Cd7BeS7Se (R3m)

Cd7BeS7Se was derived from Cd7HgS7Se (R3m; itself made from CdS by substitution) by replacing Hg by Be.

How was it computed?
r2SCAN: meta-GGA DFT (VASP), gave the structure
HSE06: hybrid DFT (VASP), at the r2SCAN geometry
PBEsol: plane-wave DFT (VASP), relaxed for itself

Computing times, on virtual CPUs of a shared AMD EPYC server
Method | k-points | One run
r2SCAN (VASP) | 7×7×7 | 6.1 min on 16 CPUs
PBEsol (VASP) | 7×7×7 | 3.3 min on 8 CPUs
HSE06 (VASP) | 4×4×4 | 51 min on 16 CPUs
One run is the wall time to compute the 16-atom cell from scratch, at fixed geometry with those k-points, plus any analysis of its bands, orbitals and charges, which differs between methods. Semilocal runs correct the energies, forces and stresses of HSE06 (VASP) for a coarse k-mesh, and a single run's time leaves them out.

The formation energy's elemental references include the S8 molecule. The HSE06 k-mesh is coarse, which can put its gap about 0.05 eV off.

Where are the atoms?
The crystal is trigonal (R3m). Its primitive cell in POSCAR format:
Cd7BeS7Se
1.0
-4.0923 0 0
2.0462 -3.5441 0
2.0462 1.1813 26.9602
S Se Cd Be
7 1 7 1
Direct
0.0625 0.0313 0.0938
0.8145 0.4073 0.2218
0.5665 0.7833 0.3498
0.0551 0.5276 0.5827
0.8066 0.9033 0.7098
0.5586 0.2793 0.8378
0.3105 0.6553 0.9658
0.3216 0.1608 0.4825
0 0 0.9999
0.752 0.376 0.1279
0.504 0.752 0.2559
0.2561 0.1281 0.3842
0.744 0.872 0.616
0.496 0.248 0.744
0.248 0.624 0.872
0.004 0.502 0.506

Be has 1 S at 2.07 and 3 Se at 2.45 Å.

What does the calculation predict?
Property | r2SCAN | HSE06 | PBEsol
Band gap (eV) | 1.59 | 2.18 | 1.09
Formation energy (eV/atom) | −0.790 | n/a | −0.621
Volume per atom (Å³) | 24.44 | n/a | 23.83

In r2SCAN the gap is direct; the valence edge is mainly S p; the conduction edge is mainly Cd s and S s.

What is known of its stability?
At 0 K, the machine-learned potential SevenNet-l3i5 finds no imaginary vibration in a supercell of 64 atoms.